Relaxed structures: CsAu

In CsAu, every Cs atom was replaced by Li or Rb. Each began in the structure of CsAu, and the atoms and the lattice relaxed within its symmetry.

CsAu (Pm-3m), relaxed in PBE (GPAW):
{"group": "Pm-3m", "cell": {"a": 4.381}, "sites": [["Au", "1b", 0.5, 0.5, 0.5], ["Cs", "1a", 0, 0, 0]]}

LiAu (Pm-3m), unstable to distortion according to a learned potential, relaxed in PBE (GPAW):
{"group": "Pm-3m", "cell": {"a": 3.137}, "sites": [["Au", "1b", 0.5, 0.5, 0.5], ["Li", "1a", 0, 0, 0]]}

RbAu (Pm-3m), held on the lattice of CsAu, relaxed in PBE (GPAW):
{"group": "Pm-3m", "cell": {"a": 4.381}, "sites": [["Au", "1b", 0.5, 0.5, 0.5], ["Rb", "1a", 0, 0, 0]]}
